Relaxed structures: BN

Shear strain was applied to BN between [11-20] and [1-100]. The strain is the decrease of the right angle between them, in hundredths of a radian. Only the atoms relaxed in the strained cells.

BN (P63/mmc), +0.75% shear strain between [11-20] and [1-100], relaxed in rev-vdW-DF2 (VASP):
{"group": "P2_1/m", "cell": {"a": 2.502, "b": 6.548, "c": 2.51, "beta": 119.68}, "sites": [["B", "2e", 0, 0.25, 0.0015], ["N", "2e", 0.3334, 0.25, 0.6673]]}

BN (P63/mmc), +1.5% shear strain between [11-20] and [1-100], relaxed in rev-vdW-DF2 (VASP):
{"group": "P2_1/m", "cell": {"a": 2.494, "b": 6.548, "c": 2.51, "beta": 119.35}, "sites": [["B", "2e", 0, 0.75, 0.997], ["N", "2e", 0.3334, 0.25, 0.6679]]}
